Relaxed structures: Sr2PtNiO6

In Sr2PtNiO6, one Ni atom in 4 was replaced by Co or Pd. All runs used one cell of 40 atoms, in which the atoms and the lattice relaxed.

Sr2PtNiO6 (R-3), relaxed in mBEEF (VASP):
{"group": "R-3", "cell": {"a": 5.581, "c": 13.204}, "sites": [["Ni", "3a", 0, 0, 0], ["O", "18f", 0.0048, 0.4403, 0.7488], ["Pt", "3b", 0, 0, 0.5], ["Sr", "6c", 0, 0, 0.2495]]}

Sr2PtNiO6 (R-3), relaxed in HSE06 (VASP):
{"group": "R-3", "cell": {"a": 5.548, "c": 13.013}, "sites": [["Ni", "3a", 0, 0, 0], ["O", "18f", 0.01, 0.4387, 0.7483], ["Pt", "3b", 0, 0, 0.5], ["Sr", "6c", 0, 0, 0.2494]]}

Sr2PtNiO6 (R-3), relaxed in WC (SIESTA):
{"group": "R-3", "cell": {"a": 5.578, "c": 13.014}, "sites": [["Ni", "3a", 0, 0, 0], ["O", "18f", 0.0059, 0.4368, 0.7481], ["Pt", "3b", 0, 0, 0.5], ["Sr", "6c", 0, 0, 0.249]]}

Pd substituting for Ni in Sr2PtNiO6 (R-3), 1 in 4, relaxed in r2SCAN (VASP):
{"group": "R-3", "cell": {"a": 11.218, "c": 13.163}, "sites": [["Ni", "9e", 0, 0.5, 0], ["O", "18f", 0.0016, 0.282, 0.7424], ["O", "18f", 0.0087, 0.2222, 0.2463], ["O", "18f", 0.0416, 0.1673, 0.9164], ["O", "18f", 0.0591, 0.8886, 0.4151], ["Pd", "3a", 0, 0, 0], ["Pt", "3b", 0, 0, 0.5], ["Pt", "9d", 0, 0.5, 0.5], ["Sr", "6c", 0, 0, 0.2498], ["Sr", "18f", 0.0083, 0.5059, 0.2496]]}

Pd substituting for Ni in Sr2PtNiO6 (R-3), 1 in 4, relaxed in PBEsol (VASP):
{"group": "R-3", "cell": {"a": 11.185, "c": 13.071}, "sites": [["Ni", "9e", 0, 0.5, 0], ["O", "18f", 0.003, 0.2833, 0.7421], ["O", "18f", 0.0074, 0.2206, 0.2465], ["O", "18f", 0.0406, 0.1678, 0.9166], ["O", "18f", 0.0574, 0.8878, 0.415], ["Pd", "3a", 0, 0, 0], ["Pt", "3b", 0, 0, 0.5], ["Pt", "9d", 0, 0.5, 0.5], ["Sr", "6c", 0, 0, 0.2501], ["Sr", "18f", 0.0084, 0.5067, 0.2494]]}

Pd substituting for Ni in Sr2PtNiO6 (R-3), 1 in 4, relaxed in mBEEF (VASP):
{"group": "R-3", "cell": {"a": 11.217, "c": 13.258}, "sites": [["Ni", "9e", 0, 0.5, 0], ["O", "18f", 0.0033, 0.2823, 0.7429], ["O", "18f", 0.007, 0.2219, 0.2461], ["O", "18f", 0.0428, 0.1676, 0.9158], ["O", "18f", 0.0586, 0.8895, 0.4158], ["Pd", "3a", 0, 0, 0], ["Pt", "3b", 0, 0, 0.5], ["Pt", "9d", 0, 0.5, 0.5], ["Sr", "6c", 0, 0, 0.2502], ["Sr", "18f", 0.0078, 0.5058, 0.2497]]}

Pd substituting for Ni in Sr2PtNiO6 (R-3), 1 in 4, relaxed in HSE06 (VASP):
{"group": "R-3", "cell": {"a": 11.156, "c": 13.079}, "sites": [["Ni", "9e", 0, 0.5, 0], ["O", "18f", 0.0002, 0.283, 0.7429], ["O", "18f", 0.0094, 0.2212, 0.2469], ["O", "18f", 0.042, 0.1661, 0.9163], ["O", "18f", 0.0565, 0.8853, 0.4152], ["Pd", "3a", 0, 0, 0], ["Pt", "3b", 0, 0, 0.5], ["Pt", "9d", 0, 0.5, 0.5], ["Sr", "6c", 0, 0, 0.2498], ["Sr", "18f", 0.0061, 0.5043, 0.2497]]}

Pd substituting for Ni in Sr2PtNiO6 (R-3), 1 in 4, relaxed in WC (SIESTA):
{"group": "R-3", "cell": {"a": 11.219, "c": 13.062}, "sites": [["Ni", "9e", 0, 0.5, 0], ["O", "18f", 0.0023, 0.2834, 0.7428], ["O", "18f", 0.0073, 0.22, 0.2466], ["O", "18f", 0.0411, 0.1688, 0.9174], ["O", "18f", 0.0566, 0.8872, 0.4147], ["Pd", "3a", 0, 0, 0], ["Pt", "3b", 0, 0, 0.5], ["Pt", "9d", 0, 0.5, 0.5], ["Sr", "6c", 0, 0, 0.2497], ["Sr", "18f", 0.0081, 0.5063, 0.2494]]}
